Crystal record: Cu3BiTe4 (P-43m)

This crystal was built from Cu3AsS4 (P-43m) by replacing As by Bi, then replacing S by Te.

VASP relaxed the cell in r2SCAN, with PBE PAW potentials (Cu, Te, Bi_d), a 500 eV cutoff, Gaussian smearing of 0.1 eV. That geometry also served for the hybrid HSE06 (VASP). A copy was also relaxed with PBEsol (GPAW) and the machine-learned potential MACE-MPA-0.

Computing times, on virtual CPUs of a shared AMD EPYC server
Method | k-points | One run
r2SCAN (VASP) | 6×6×6 | not given
r2SCAN (GPAW) | 6×6×6 | 6.8 min on 8 CPUs
PBEsol (GPAW) | 6×6×6 | 2.2 min on 2 CPUs
r2SCAN+rVV10 (VASP) | 6×6×6 | not given
r2SCAN-L (VASP) | 6×6×6 | not given
HSE06 (VASP) | 6×6×6 | not given
MACE-MPA-0 | n/a | under 1 s on 1 CPU
One run is the wall time to compute the 8-atom cell from scratch, at fixed geometry with those k-points, plus any analysis of its bands, orbitals and charges, which differs between methods. HSE06 (VASP) takes its exact exchange from every second k-point along each axis.

HSE06 tends to make a metal's bands too wide and its moments too large, so a GGA is often nearer to measurement. The density of states is a broadened average over interpolated bands, and can be 20% or more from the value at the Fermi level itself.

data_Cu3BiTe4
_symmetry_space_group_name_H-M 'P-43m'
_symmetry_Int_Tables_number 215
_cell_length_a 6.122
_cell_length_b 6.122
_cell_length_c 6.122
_cell_angle_alpha 90
_cell_angle_beta 90
_cell_angle_gamma 90
loop_
_atom_site_label
_atom_site_fract_x
_atom_site_fract_y
_atom_site_fract_z
Te1 0.276 0.276 0.276
Cu1 0 0.5 0.5
Bi1 0 0 0

At 0 K, MACE-MPA-0 finds no imaginary vibration in a supercell of 64 atoms.

Property | Method and value
Formation energy (eV/atom) | r2SCAN gives −0.094, PBEsol gives −0.021, MACE-MPA-0 gives −0.086
Volume per atom (Å³) | r2SCAN gives 28.68, PBEsol gives 27.85, MACE-MPA-0 gives 29.51
Bulk modulus (GPa) | MACE-MPA-0 gives 42
Density of states at E_F (states/eV per atom) | r2SCAN gives 0.56, HSE06 gives 0.33, PBEsol gives 0.59

It has no band gap in r2SCAN, and the states at the Fermi level are mainly Te p and Cu d. It has none in HSE06 either.